ZrW2C3 (Immm)

This crystal was built from ZrTa2C3 (Immm; itself made from TaC by substitution) by replacing Ta by W.

We optimised the atoms and lattice with plane-wave r2SCAN in VASP, keeping the symmetry. For comparison we relaxed it with the machine-learned potential PET-OMAD-S.

Computing times, on virtual CPUs of a shared Intel Xeon server
Method | k-points | One run
r2SCAN (VASP) | 11×11×11 | not given
r2SCAN (GPAW) | 11×11×11 | 5.5 min on 8 CPUs
PET-OMAD-S | n/a | under 1 s on 1 CPU
One run is the wall time to compute the 6-atom cell from scratch, at fixed geometry with those k-points, plus any analysis of its bands, orbitals and charges, which differs between methods.

A machine-learned potential finds that this structure, once disturbed, distorts and gains at least 12 meV per atom. The formation energy's elemental references include diamond-cubic C. The density of states is a broadened average over interpolated bands, and can be 20% or more from the value at the Fermi level itself.

data_ZrW2C3
_symmetry_space_group_name_H-M 'Immm'
_symmetry_Int_Tables_number 71
_cell_length_a 3.131
_cell_length_b 4.477
_cell_length_c 9.526
_cell_angle_alpha 90
_cell_angle_beta 90
_cell_angle_gamma 90
loop_
_atom_site_label
_atom_site_fract_x
_atom_site_fract_y
_atom_site_fract_z
C1 0 0.5 0
C2 0.5 0 0.1745
Zr1 0 0 0
W1 0 0 0.3318

Property | r2SCAN | PET-OMAD-S
Formation energy (eV/atom) | −0.231 | −0.246
Volume per atom (Å³) | 11.13 | 10.92
Density of states at E_F (states/eV per atom) | 0.42 | n/a

It has no band gap in r2SCAN, and the states at the Fermi level are mainly W d.

At 0 K, PET-OMAD-S finds it unstable against strain.